Relaxed structures from a DFT study of Mo on Ba's site in BaTiO3 (P4mm)

They can include metastable forms and reference structures, such as a clean host or a free molecule. Learned potentials proposed many of the starting structures, and made any amorphous part.

A periodic cell (Ba11MoO36Ti12, charge +4), relaxed in r2SCAN:
60
Lattice="-3.972 -7.944 -4.1134 3.972 -7.944 4.1134 -7.944 3.972 4.1134" pbc="T T T"
Ti -2.1 -9.817 -2.17
O -1.961 -11.943 -1.956
O -1.957 -7.91 -1.982
O -1.968 -3.881 -1.964
O -3.934 -9.916 -1.92
O -5.976 -7.913 -1.756
O -3.923 -5.864 -1.79
Ti -5.82 -5.919 -1.744
Ba -0.067 -11.968 0.008
Ba -3.977 -11.858 -0.006
Ba -7.943 -7.914 0.019
Ba -0.056 -7.917 -0.012
Ba -8 -3.938 0.029
Ba -0.066 -3.854 -0.028
O -1.703 -1.543 0.042
Ba -3.934 -7.931 0.071
O -9.944 -5.98 0.141
O -5.954 -5.892 0.096
O -1.93 -5.936 0.144
Ba -3.959 -3.879 0.065
O -5.954 -1.974 0.108
O -1.974 -9.913 0.179
O -1.046 -14.821 0.259
O -5.96 -9.998 0.25
Ti -2.033 -5.842 1.949
Ti -6.063 -1.957 1.946
Ti -1.942 -1.759 1.938
O -1.969 -12.014 2.044
Ti -1.988 -9.852 2.007
O -1.93 -3.948 2.039
Ti -9.996 -2.033 1.966
O -3.849 -1.911 2.023
O -3.999 -13.832 2.102
O 0.031 -9.882 2.146
Ti -5.904 -9.813 2.057
O -6.011 -7.955 2.127
O -7.9 -5.936 2.12
Ti -6.049 -5.882 2.113
O -3.943 -5.937 2.106
O -5.962 -3.947 2.116
O -7.923 -1.942 2.092
O -6.003 0.082 2.086
O -4.025 -9.994 2.176
O -1.986 -7.977 2.162
O 0.081 -5.983 2.18
O -6.431 -11.837 2.594
Ba -3.923 -3.893 3.919
Ba -3.954 -7.889 4.103
Ba -0.005 -7.882 4.134
O -5.984 -1.895 4.089
O -5.971 -5.953 4.171
O -5.989 -9.811 4.29
O -2.019 -5.802 4.348
Ti -6.07 -1.814 5.866
Ti -6.067 -6.062 6.03
O -5.824 -3.905 6.137
Ti -1.911 -6.001 6.158
O -4.101 -2.167 6.254
O -4.073 -5.715 6.354
Mo -4.307 -3.921 7.24

A periodic cell (Ba11MoO36Ti12, charge +2, atomic moments summing to 1.8 μB), relaxed in r2SCAN:
60
Lattice="-3.972 -7.944 -4.1134 3.972 -7.944 4.1134 -7.944 3.972 4.1134" pbc="T T T"
O -3.975 -6.389 -2.498
Ti -6.023 -5.966 -2.153
O -2.103 -4.099 -2.028
Ba -3.974 -7.993 -0.111
O -1.889 -14.014 0.021
O -5.888 -6.002 0.012
O -2.071 -6.017 0.024
Ba -7.985 -4.004 -0.037
Ba -3.983 -3.958 -0.031
Ba -0.032 -4.022 -0.024
O -1.993 -9.952 0.143
O -2.012 -2.068 0.086
O -5.978 -2.014 0.089
O -5.969 -10.022 0.154
Ti -10.013 -5.911 1.876
Ti -5.995 -5.949 1.873
Ti -2.081 -5.942 1.902
Ti -5.903 -2.022 1.927
Ti -1.949 -1.939 1.891
Ti -5.866 -9.869 1.973
Ti -1.938 -9.874 1.973
O -7.879 -6.033 2.038
Ti 1.875 -5.885 1.969
Ti -9.895 -2 1.953
O -8.016 -2.013 2.032
O -3.93 -13.862 2.063
O -1.869 -12.036 2.071
O -3.999 -10.067 2.11
O 0.02 -9.846 2.136
O -5.895 -7.972 2.086
O -2.047 -7.995 2.111
O 0.007 -6.09 2.087
O -3.963 -5.975 2.091
O -9.853 -4.075 2.095
O -1.96 -4.072 2.077
O -5.983 -4.02 2.054
O 1.927 -4.025 2.103
O -4.01 -2.068 2.073
O -0.01 -2.024 2.086
O -2.089 -0.099 2.123
O -5.941 -0.048 2.121
O -7.955 -9.835 2.24
Mo -7.937 -11.086 3.747
Ba -7.955 -3.997 4.038
O -6.076 -10.018 4.132
Ba -3.985 -7.94 4.093
Ba -0.022 -7.929 4.116
Ba -7.93 -7.816 4.109
Ba -3.976 -3.984 4.091
Ba -0.009 -3.995 4.065
Ba -3.993 -0.05 4.084
O -5.963 -2.072 4.247
O -5.937 1.892 4.183
O -5.948 -5.884 4.346
O -2.013 -5.915 4.341
O -3.997 -6.196 6.227
Ti -2.131 -6.024 6.174
Ti -5.898 -5.898 6.183
O -5.519 -3.986 6.546
O -2.456 -3.965 6.56

A periodic cell (Ba25MoO78Ti26, charge +3, atomic moments summing to 0.9 μB), relaxed in r2SCAN:
130
Lattice="11.9159 3.972 0 0 11.9159 -4.1134 3.972 0 12.3402" pbc="T T T"
Ti 5.898 9.95 -2.16
Ti 1.892 10.015 -2.17
Ti 9.886 10.016 -2.156
Ti 9.943 14.005 -2.156
O 1.977 7.9 -1.993
O 5.972 7.895 -2.03
O 3.997 9.914 -1.996
O 7.968 9.898 -2.016
O 11.923 9.898 -1.996
O 1.998 11.908 -1.962
O 5.958 11.905 -2.012
O 9.931 11.885 -2.019
O 7.927 13.897 -2.003
O 11.908 13.87 -1.961
Ba 3.962 3.962 -0.005
Ba 7.958 3.975 0.006
Ba 3.951 7.939 -0.039
Ba 11.903 7.912 0.011
Ba 7.929 7.954 -0.018
Ba 3.968 11.912 -0.042
Ba 7.94 11.925 -0.046
Ba 11.9 11.906 -0.012
O 1.887 1.99 0.139
O 5.966 1.994 0.101
O 1.975 5.933 0.103
O 5.956 5.955 0.082
O 1.972 9.919 0.124
O 5.975 9.903 0.095
O 9.916 9.92 0.111
O 10.746 5.138 0.211
O 9.921 13.873 0.154
Ti 5.951 1.989 1.945
Ti 1.994 5.913 1.945
Ti 5.981 5.946 1.925
Ti 1.973 9.872 1.947
Ti 5.956 9.905 1.922
Ti 9.93 9.931 1.941
Ti 1.924 1.95 1.963
O 8 5.934 2.003
O 9.937 7.846 2.011
Ti 9.908 13.883 1.965
O 3.965 1.988 2.087
O 1.981 3.998 2.114
O 5.959 3.99 2.094
O 3.974 5.968 2.091
O 5.971 7.944 2.112
O 1.973 7.955 2.104
O 3.975 9.919 2.083
O 7.933 9.906 2.119
O 11.888 9.918 2.105
O 5.959 11.917 2.079
O 9.909 11.895 2.121
O 11.902 13.902 2.136
O 9.88 3.935 2.298
Ti 10 5.922 2.307
O 11.938 6.002 2.307
Ba 3.973 11.898 3.928
Ba 11.929 3.94 4.148
Ba 3.971 3.963 4.059
Ba 7.907 3.956 4.126
Ba 3.986 7.92 4.059
Ba 7.922 7.964 4.108
Ba 11.928 7.986 4.131
Ba 7.943 11.9 4.065
Ba 11.905 11.893 4.066
O 2 1.998 4.234
O 5.946 1.992 4.229
O 5.972 5.972 4.246
O 9.888 5.99 4.169
O 9.908 9.917 4.243
O 13.903 9.961 4.246
O 9.913 13.9 4.245
O 5.87 10.01 4.325
O 13.942 13.898 4.264
Ti 5.95 1.956 6.057
Ti 5.943 5.916 6.087
Ti 13.898 5.929 6.05
Ti 13.929 9.873 6.083
Ti 9.959 9.955 6.086
Ti 13.83 13.801 6.085
Ti 9.937 13.904 6.078
O 3.964 2.006 6.221
O 7.927 1.993 6.231
O 5.944 3.997 6.232
O 9.909 4.007 6.218
O 13.883 3.997 6.219
O 3.966 5.974 6.23
O 7.929 5.999 6.231
Ti 9.92 5.961 6.212
O 11.864 5.988 6.186
O 5.868 8.024 6.244
O 9.891 7.97 6.232
O 13.89 7.986 6.206
Ti 5.98 9.9 6.157
O 7.86 10.028 6.236
O 11.898 9.972 6.225
O 9.926 11.932 6.226
O 13.949 11.97 6.25
O 11.931 13.937 6.22
O 3.883 10.246 6.496
O 5.623 11.982 6.509
Ba 11.883 3.945 8.176
Ba 3.986 3.997 8.184
Ba 7.922 3.977 8.191
O 13.835 6.014 8.212
Ba 3.944 7.996 8.238
Ba 7.91 7.963 8.221
Ba 11.857 8.01 8.175
Ba 7.896 11.927 8.24
Ba 11.902 11.924 8.231
O 9.935 5.949 8.286
O 5.942 5.961 8.35
O 9.908 9.941 8.333
O 13.905 9.914 8.342
O 5.949 1.932 8.369
O 5.965 9.907 8.37
O 13.883 13.998 8.362
Ti 13.769 6.072 9.987
Ti 6.039 2.058 10.195
Ti 5.875 6.024 10.197
Ti 9.838 5.962 10.193
O 3.907 1.857 10.273
O 7.903 1.926 10.349
O 5.917 3.909 10.34
O 9.918 3.95 10.329
O 14.009 4.026 10.279
O 7.972 5.924 10.316
O 11.969 5.905 10.362
O 13.932 7.861 10.382
Mo 3.72 0.24 11.338

A periodic cell (Ba11MoO36Ti12, charge +3, atomic moments summing to 0.9 μB), relaxed in r2SCAN:
60
Lattice="-3.972 -7.944 -4.1134 3.972 -7.944 4.1134 -7.944 3.972 4.1134" pbc="T T T"
Mo -4.203 -8.175 -3.052
O -2.305 -8.031 -2.316
O -4.041 -6.259 -2.316
O -4.042 -9.829 -2.006
O -5.838 -7.994 -1.982
O -7.888 -5.986 -2.029
Ti -1.985 -5.887 -1.985
O -2.043 -4.006 -2.004
Ti -1.901 -10.027 -1.912
Ti -6.047 -5.872 -1.904
O -2.083 -6.026 -0.155
O -1.149 -1.12 -0.163
O -1.959 -9.919 -0.077
Ba -0.002 -11.969 0.041
Ba -0.039 -7.916 0.004
O -5.923 -5.942 -0.028
Ba -0.011 -3.959 0.036
Ba -3.951 -11.946 0.091
Ba -8 -7.938 0.067
Ba -8.03 -3.986 0.058
Ba -3.986 -3.977 0.065
Ba -3.966 -7.978 0.228
O -8 -5.913 2.033
O -0.033 -5.945 2.009
O -1.967 -3.919 2
O -8.018 -2.043 2.043
O -3.91 -1.966 2.015
O -5.965 -0.018 1.999
O -1.901 -11.963 2.054
O -3.902 -9.977 2.073
O -1.958 -7.958 2.08
O -5.992 -7.874 2.058
Ti -5.907 -5.989 2.07
O -4.008 -5.943 2.085
O -5.965 -3.956 2.054
O 1.938 -3.964 2.062
Ti -2.028 -9.922 2.231
O 0.132 -9.933 2.188
Ti -1.914 -5.998 2.207
Ti 2.005 -6.028 2.216
Ti -6.011 -1.996 2.171
Ti -6.09 -10.075 2.255
Ti -2.095 -2.099 2.402
O 1.949 -6.034 4.028
O -1.948 -5.941 4.007
O -5.969 -1.946 3.985
O -6.054 1.937 4.025
O -1.981 -9.965 4.054
O -5.956 -9.906 4.054
Ba -3.979 -7.981 4.131
O -6.014 -5.97 4.115
Ba 0.02 -7.952 4.174
Ba -4.008 -4.004 4.162
O -2.034 -2.039 4.173
O -3.966 -6.05 6.002
Ti -5.962 -5.848 5.966
O -6.027 -3.935 5.968
O -1.985 -3.99 6.166
O -4.001 -1.972 6.165
Ti -2.123 -5.986 6.321

A periodic cell (Ba11MoO36Ti12, charge +3, atomic moments summing to 0.9 μB), relaxed in r2SCAN:
60
Lattice="-3.972 -7.944 -4.1134 3.972 -7.944 4.1134 -7.944 3.972 4.1134" pbc="T T T"
Ti -5.887 -6.164 -2.052
O -1.943 -3.952 -1.973
O -3.949 -5.963 -1.909
O -3.895 -10.026 -1.844
O -5.925 -7.96 -1.781
O -1.901 -7.966 -1.82
Ti -2.046 -9.876 -1.718
Ba -0.008 -12.093 0.003
Ba 0.011 -7.954 0.043
Ba -8.023 -4.046 0.006
Ba -3.978 -4.024 0.03
Ba -0.035 -3.894 -0.012
O -5.99 -2.027 0.035
O -6.006 -9.972 0.128
O -1.934 -9.994 0.084
Ba -3.99 -7.979 0.086
O -5.976 -5.972 0.102
O -1.944 -5.944 0.123
O -11.019 -4.697 0.137
O -1.744 -1.63 0.135
Ti -2.056 -6.055 1.942
O -5.796 -11.958 1.991
Ti -5.94 -10.086 1.981
Ti -6.062 -6.087 1.958
O -8.003 -5.986 1.995
O -1.969 -3.902 2.046
Ti -9.991 -2.1 1.985
Ti -6.052 -2.084 2.007
O -3.914 -1.955 2.039
O -1.992 -11.939 2.06
O 0.005 -9.983 2.131
O -3.962 -9.948 2.103
O -9.841 -8.018 2.091
O -6.05 -7.987 2.095
O 1.98 -8.009 2.08
O -1.966 -7.944 2.09
O -3.975 -5.992 2.086
O 0.076 -5.974 2.118
O -5.976 -3.94 2.096
O -7.899 -1.986 2.119
Ti -1.988 -2.015 2.062
O -3.974 1.917 2.077
Ti -2.011 -10.07 2.166
O -6.034 0.126 2.155
Ba -4.004 -4.007 4.006
Ba -4.017 -8.005 4.083
Ba -0.029 -8.005 4.102
O -6.026 -6.033 4.147
O -1.999 -5.983 4.118
Ba 0.023 -4.053 4.109
Ba -3.999 -0.044 4.079
O 2.265 -6.452 4.243
O -5.925 -1.993 4.173
O -5.918 -9.968 4.284
Ti -1.963 -5.968 5.901
Ti -6.055 -6.085 5.971
Ti -6.032 -1.953 6.008
O -4.014 -5.717 6.237
O -3.961 -2.407 6.415
Mo -4.488 -4.095 7.611

A periodic cell (Ba11MoO36Ti12, charge +4), relaxed in HSE06:
60
Lattice="-3.972 -7.944 -4.1134 3.972 -7.944 4.1134 -7.944 3.972 4.1134" pbc="T T T"
O -3.862 -8.061 -3.683
Ti -5.799 -6.13 -2.217
O -5.977 -7.946 -1.964
O -8.013 -5.947 -1.958
O -3.924 -5.933 -1.967
O -3.846 -10.036 -1.944
Ti -1.996 -9.911 -1.706
Ba -3.967 -7.943 -0.044
Ba -7.929 -4.025 -0.002
Ba -3.93 -4.05 -0.011
O -5.936 -1.995 0.04
O -1.992 -13.871 0.141
O -1.931 -9.974 0.07
O -5.95 -5.998 0.141
O -1.929 -5.996 0.115
O -1.964 -2.078 0.095
O -5.944 -9.981 0.221
Ti -2.03 -6.08 1.907
Ti -6.017 -5.975 1.906
Ti -9.926 -2.139 1.903
Ti -5.958 -2.059 1.914
Ti -1.904 -2.054 1.851
Ti -5.802 -9.835 1.978
O -9.83 -7.958 2.045
O -7.941 -6 2.036
O -1.944 -11.842 2.125
O -3.94 -9.974 2.11
Ti -1.951 -10.038 2.145
O 0.057 -9.935 2.102
O -5.961 -8 2.123
O -1.943 -7.957 2.086
O -3.934 -6.001 2.069
O 0.108 -6.001 2.085
O -5.936 -3.986 2.055
O -1.928 -3.956 2.086
O -7.845 -2.016 2.096
O -3.958 -1.994 2.051
O -9.85 -0.012 2.092
O -5.967 0.04 2.128
O -9.801 -4.04 2.179
O -7.862 -10.168 2.284
Ba -3.936 -3.978 3.815
Ba -3.912 -0.082 4.038
Ba -7.899 -8.048 4.124
Ba -3.956 -7.965 4.08
Ba 0.117 -8.006 4.072
O -1.936 -5.99 4.142
Ba -7.868 -3.972 4.121
Ba 0.003 -4.012 4.105
Ba -7.955 -0.061 4.082
O -5.843 -9.948 4.263
O -5.909 -5.968 4.287
O -5.87 -2.039 4.277
Ti -1.843 -6.101 5.888
Ti -6.041 -6.149 6.068
Ti -6.039 -1.862 6.064
O -3.875 -5.827 6.377
O -2.121 -4.073 6.381
O -5.708 -4.017 6.374
Mo -3.939 -4.018 7.018

A periodic cell (Ba11MoO36Ti12, charge +3, net moment 1 μB), relaxed in HSE06:
60
Lattice="-3.972 -7.944 -4.1134 3.972 -7.944 4.1134 -7.944 3.972 4.1134" pbc="T T T"
O -3.832 -8.09 -3.621
Ti -5.805 -6.128 -2.187
O -3.845 -10.049 -1.909
O -5.979 -7.95 -1.938
O -1.847 -8.013 -1.9
O -8.017 -5.957 -1.941
O -3.922 -5.93 -1.938
Ti -1.994 -9.929 -1.693
Ba -3.962 -7.95 -0.023
Ba -7.944 -4.022 -0.005
Ba -3.922 -4.034 -0.004
O -1.92 -9.99 0.084
O -5.947 -5.996 0.148
O -1.922 -5.986 0.124
O -1.961 -2.074 0.126
O -5.935 -1.992 0.051
O -1.992 -13.873 0.177
O -5.931 -9.97 0.195
Ti -2.015 -6.069 1.918
Ti -6.012 -5.981 1.918
Ti -9.928 -2.135 1.924
Ti -5.957 -2.049 1.933
Ti -1.905 -2.05 1.879
Ti -5.845 -9.869 1.958
O -9.828 -7.959 2.047
O -7.941 -6.002 2.034
O -1.945 -11.848 2.146
O -3.936 -9.972 2.113
O 0.061 -9.932 2.11
O -5.956 -8.005 2.119
O -1.941 -7.956 2.085
O -3.931 -6 2.077
O 0.115 -6.001 2.083
O -5.937 -3.986 2.064
O -1.927 -3.967 2.102
O -7.847 -2.014 2.103
O -3.954 -1.998 2.067
O -9.851 0.001 2.098
O -5.963 0.033 2.133
O -7.873 -10.116 2.225
Ti -1.956 -10.038 2.156
Ba -3.941 -3.985 3.851
Ba -3.92 -0.075 4.05
Ba -7.895 -8.068 4.123
Ba -3.965 -7.974 4.079
Ba 0.137 -8.002 4.064
O -1.923 -6.004 4.134
Ba -7.87 -3.977 4.131
Ba 0.016 -4.03 4.112
Ba -7.951 -0.041 4.08
O -5.885 -2.023 4.242
O -5.848 -9.952 4.284
O -5.927 -5.981 4.256
Ti -1.865 -6.087 5.885
Ti -6.012 -6.11 6.05
Ti -6.005 -1.908 6.04
O -3.886 -5.862 6.315
O -2.077 -4.061 6.322
O -5.746 -3.998 6.311
Mo -3.916 -4.026 7.082

A periodic cell (Ba11MoO36Ti12, charge +2, net moment 2 μB), relaxed in HSE06:
60
Lattice="-3.972 -7.944 -4.1134 3.972 -7.944 4.1134 -7.944 3.972 4.1134" pbc="T T T"
Ti -2.149 -9.754 -2.181
Ti -5.853 -6.044 -2.197
O -5.956 -7.911 -1.975
O -7.978 -5.945 -1.956
O -3.95 -5.911 -1.988
O -3.942 -9.946 -1.852
O -1.969 -7.924 -1.893
Ba -7.948 -3.976 -0.061
Ba -3.989 -7.917 -0.014
Ba -3.977 -3.98 -0.02
O -1.964 -9.934 0.144
O -10.338 -5.584 0.096
O -1.847 -1.973 0.147
O -2.015 -13.864 0.16
O -6.015 -9.918 0.195
O -5.946 -5.968 0.153
O -1.973 -5.95 0.151
O -5.962 -1.968 0.151
Ti -2.001 -9.965 1.929
Ti -2.055 -5.999 1.944
Ti -6.074 -5.921 1.929
Ti -9.973 -2.019 1.93
Ti -6.001 -2.024 1.928
Ti -1.982 -1.983 1.917
Ti -5.907 -9.854 1.968
O -7.962 -5.929 2.008
O -1.962 -11.854 2.132
O -4.001 -9.952 2.107
O 0.065 -9.891 2.122
O -6.036 -7.989 2.141
O -1.976 -7.952 2.112
O -3.933 -5.98 2.113
O 0.116 -6.045 2.101
O -5.946 -3.979 2.087
O -1.925 -3.974 2.115
O -7.892 -1.994 2.13
O -3.909 -1.981 2.06
O -9.879 0.017 2.095
O -5.958 0.021 2.162
O -7.877 -10.256 2.388
Ba -3.955 -3.974 3.956
Ba -7.989 -7.969 4.062
Ba 0.073 -7.982 4.059
Ba -3.967 -7.948 4.061
Ba -7.959 -3.955 4.085
Ba 0.013 -3.98 4.07
Ba -7.956 -0.022 4.092
Ba -3.966 -0.011 4.057
O -1.925 -5.998 4.22
O -5.98 -5.945 4.236
O -5.919 -9.977 4.287
O -5.855 -2.062 4.299
Ti -6.034 -6.052 6.03
Ti -1.855 -6.075 5.997
Ti -5.999 -1.923 6.092
O -5.895 -0.042 6.146
O -3.938 -5.864 6.21
O -2.108 -4.012 6.257
O -5.651 -4.057 6.436
Mo -3.806 -4.206 7.243

A periodic cell (Ba11MoO36Ti12, charge +4), relaxed in DD-RSH-CAM:
60
Lattice="-3.972 -7.944 -4.1134 3.972 -7.944 4.1134 -7.944 3.972 4.1134" pbc="T T T"
O -3.85 -8.074 -3.707
Ti -5.788 -6.14 -2.226
O -5.971 -7.943 -1.977
O -8.027 -5.953 -1.969
O -3.924 -5.943 -1.971
O -3.839 -10.028 -1.938
Ti -1.996 -9.906 -1.693
Ba -3.97 -7.945 -0.038
Ba -3.927 -4.055 -0.008
Ba -7.934 -4.03 -0.016
O -5.939 -2 0.034
O -1.99 -13.875 0.143
O -1.931 -9.967 0.079
O -5.957 -6.003 0.148
O -1.927 -5.994 0.133
O -1.96 -2.079 0.088
O -5.945 -9.973 0.243
Ti -1.904 -2.057 1.837
Ti -2.031 -6.089 1.922
Ti -6.02 -5.974 1.906
Ti -9.922 -2.143 1.91
Ti -5.958 -2.061 1.882
Ti -5.803 -9.827 1.988
O -7.935 -5.996 2.044
O -5.937 -3.985 2.046
O -3.958 -1.992 2.043
O -1.944 -11.833 2.122
O -3.942 -9.97 2.115
Ti -1.956 -10.04 2.134
O 0.055 -9.939 2.104
O -9.829 -7.952 2.065
O -5.964 -7.996 2.128
O -1.943 -7.948 2.086
O -3.93 -5.996 2.07
O 0.113 -5.995 2.093
O -1.926 -3.933 2.087
O -7.838 -2.02 2.091
O -9.858 -0.012 2.09
O -5.974 0.034 2.101
O -9.803 -4.036 2.187
O -7.852 -10.181 2.295
Ba -3.942 -3.967 3.811
Ba -3.912 -0.091 4.027
Ba -7.903 -8.05 4.122
Ba -3.965 -7.965 4.075
Ba 0.115 -8.008 4.067
O -1.94 -5.986 4.134
Ba -7.86 -3.964 4.122
Ba 0 -4.007 4.104
Ba -7.96 -0.068 4.077
O -5.843 -9.954 4.277
O -5.912 -5.971 4.302
O -5.866 -2.027 4.308
Ti -1.847 -6.107 5.874
Ti -6.048 -6.151 6.076
Ti -6.039 -1.852 6.082
O -3.868 -5.824 6.367
O -2.128 -4.08 6.37
O -5.692 -4.022 6.381
Mo -3.932 -4.025 7.011

A periodic cell (Ba11MoO36Ti12, charge +3, net moment 1 μB), relaxed in DD-RSH-CAM:
60
Lattice="-3.972 -7.944 -4.1134 3.972 -7.944 4.1134 -7.944 3.972 4.1134" pbc="T T T"
O -3.819 -8.1 -3.645
Ti -5.792 -6.138 -2.189
O -3.838 -10.043 -1.905
O -1.85 -8.01 -1.893
O -5.973 -7.948 -1.947
O -8.034 -5.962 -1.948
O -3.921 -5.939 -1.941
Ti -1.993 -9.926 -1.683
Ba -3.964 -7.95 -0.018
Ba -7.947 -4.026 -0.015
Ba -3.919 -4.037 -0.005
O -5.937 -1.995 0.046
O -1.921 -9.985 0.091
O -1.921 -5.984 0.141
O -1.958 -2.073 0.128
O -1.99 -13.877 0.187
O -5.932 -9.963 0.207
O -5.953 -6 0.154
Ti -2.017 -6.075 1.932
Ti -6.016 -5.98 1.918
Ti -9.925 -2.14 1.933
Ti -5.96 -2.05 1.907
Ti -1.907 -2.052 1.873
Ti -5.848 -9.864 1.96
O -7.934 -5.999 2.042
O -1.944 -11.838 2.146
O -3.939 -9.97 2.115
Ti -1.959 -10.04 2.146
O 0.061 -9.933 2.111
O -9.825 -7.958 2.064
O -5.958 -8.003 2.119
O -1.942 -7.948 2.086
O -3.926 -5.996 2.077
O 0.125 -5.998 2.088
O -5.935 -3.985 2.057
O -1.925 -3.949 2.103
O -7.841 -2.019 2.1
O -3.955 -1.998 2.061
O -9.858 0.007 2.098
O -5.971 0.029 2.107
O -7.867 -10.124 2.234
Ba -3.946 -3.978 3.851
Ba -3.92 -0.082 4.039
Ba -7.895 -8.071 4.123
Ba -3.977 -7.976 4.077
Ba 0.137 -8.003 4.061
O -1.926 -6.001 4.127
Ba -7.863 -3.971 4.132
Ba 0.014 -4.031 4.11
Ba -7.958 -0.05 4.076
O -5.848 -9.958 4.301
O -5.929 -5.982 4.265
O -5.881 -2.012 4.259
Ti -1.871 -6.091 5.873
Ti -6.002 -1.904 6.045
Ti -6.017 -6.11 6.05
O -3.883 -5.857 6.308
O -2.084 -4.063 6.312
O -5.736 -3.997 6.318
Mo -3.91 -4.03 7.077

A periodic cell (Ba11MoO36Ti12, charge +2, net moment 2 μB), relaxed in DD-RSH-CAM:
60
Lattice="-3.972 -7.944 -4.1134 3.972 -7.944 4.1134 -7.944 3.972 4.1134" pbc="T T T"
Ti -2.159 -9.738 -2.193
Ti -5.852 -6.051 -2.205
O -5.959 -7.909 -1.974
O -7.985 -5.947 -1.966
O -3.952 -5.911 -1.986
O -3.939 -9.941 -1.859
O -1.974 -7.92 -1.894
Ba -7.943 -3.974 -0.063
Ba -3.993 -7.915 -0.009
Ba -3.983 -3.983 -0.021
O -10.315 -5.595 0.102
O -1.863 -1.987 0.148
O -2.006 -13.867 0.16
O -6.011 -9.917 0.207
O -1.971 -9.929 0.155
O -5.951 -5.969 0.163
O -1.974 -5.954 0.157
O -5.961 -1.97 0.159
Ti -2.003 -9.966 1.93
Ti -2.06 -6.003 1.946
Ti -6.083 -5.916 1.93
Ti -9.979 -2.016 1.923
Ti -6.008 -2.02 1.928
Ti -1.984 -1.99 1.909
Ti -5.905 -9.849 1.968
O -7.954 -5.924 2.015
O -1.962 -11.85 2.127
O -4.003 -9.951 2.112
O 0.07 -9.893 2.115
O -6.033 -7.991 2.142
O -1.977 -7.951 2.115
O -3.924 -5.978 2.114
O 0.123 -6.046 2.103
O -5.947 -3.977 2.087
O -1.928 -3.971 2.114
O -7.89 -1.994 2.126
O -3.905 -1.981 2.064
O -9.882 0.018 2.093
O -5.957 0.024 2.15
O -7.871 -10.264 2.377
Ba -3.952 -3.971 3.947
Ba -7.99 -7.964 4.064
Ba 0.077 -7.984 4.056
Ba -3.967 -7.948 4.062
Ba -7.962 -3.952 4.087
Ba 0.013 -3.979 4.063
Ba -7.958 -0.026 4.096
Ba -3.965 -0.014 4.053
O -1.927 -5.998 4.221
O -5.974 -5.945 4.245
O -5.921 -9.975 4.287
O -5.856 -2.064 4.305
Ti -6.034 -6.053 6.029
Ti -1.855 -6.076 5.989
Ti -6.001 -1.92 6.091
O -3.931 -5.852 6.226
O -5.893 -0.057 6.153
O -2.118 -4.02 6.264
O -5.635 -4.067 6.434
Mo -3.808 -4.193 7.233
